Relaxed structures: Cu2AuAl

Hydrostatic pressure was applied to Cu2AuAl. The atoms and the lattice relaxed at each pressure.

Cu2AuAl (Fm-3m), at 2.5 GPa, relaxed in PBEsol (VASP):
{"group": "Fm-3m", "cell": {"a": 5.978}, "sites": [["Al", "4a", 0, 0, 0], ["Au", "4b", 0, 0, 0.5], ["Cu", "8c", 0.25, 0.25, 0.25]]}

Cu2AuAl (Fm-3m), at 2.5 GPa, relaxed in PBE (our DFT code):
{"group": "Fm-3m", "cell": {"a": 6.062}, "sites": [["Al", "4a", 0, 0, 0], ["Au", "4b", 0, 0, 0.5], ["Cu", "8c", 0.25, 0.25, 0.25]]}

Cu2AuAl (Fm-3m), at 2.5 GPa, relaxed in r2SCAN (our DFT code):
{"group": "Fm-3m", "cell": {"a": 5.999}, "sites": [["Al", "4a", 0, 0, 0], ["Au", "4b", 0, 0, 0.5], ["Cu", "8c", 0.25, 0.25, 0.25]]}

Cu2AuAl (Fm-3m), at 5 GPa, relaxed in PBEsol (VASP):
{"group": "Fm-3m", "cell": {"a": 5.949}, "sites": [["Al", "4a", 0, 0, 0], ["Au", "4b", 0, 0, 0.5], ["Cu", "8c", 0.25, 0.25, 0.25]]}

Cu2AuAl (Fm-3m), at 5 GPa, relaxed in PBE (our DFT code):
{"group": "Fm-3m", "cell": {"a": 6.029}, "sites": [["Al", "4a", 0, 0, 0], ["Au", "4b", 0, 0, 0.5], ["Cu", "8c", 0.25, 0.25, 0.25]]}

Cu2AuAl (Fm-3m), at 5 GPa, relaxed in r2SCAN (our DFT code):
{"group": "Fm-3m", "cell": {"a": 5.97}, "sites": [["Al", "4a", 0, 0, 0], ["Au", "4b", 0, 0, 0.5], ["Cu", "8c", 0.25, 0.25, 0.25]]}

Cu2AuAl (Fm-3m), at 7.5 GPa, relaxed in PBEsol (VASP):
{"group": "Fm-3m", "cell": {"a": 5.923}, "sites": [["Al", "4a", 0, 0, 0], ["Au", "4b", 0, 0, 0.5], ["Cu", "8c", 0.25, 0.25, 0.25]]}

Cu2AuAl (Fm-3m), at 7.5 GPa, relaxed in PBE (our DFT code):
{"group": "Fm-3m", "cell": {"a": 5.999}, "sites": [["Al", "4a", 0, 0, 0], ["Au", "4b", 0, 0, 0.5], ["Cu", "8c", 0.25, 0.25, 0.25]]}

Cu2AuAl (Fm-3m), at 7.5 GPa, relaxed in r2SCAN (our DFT code):
{"group": "Fm-3m", "cell": {"a": 5.943}, "sites": [["Al", "4a", 0, 0, 0], ["Au", "4b", 0, 0, 0.5], ["Cu", "8c", 0.25, 0.25, 0.25]]}
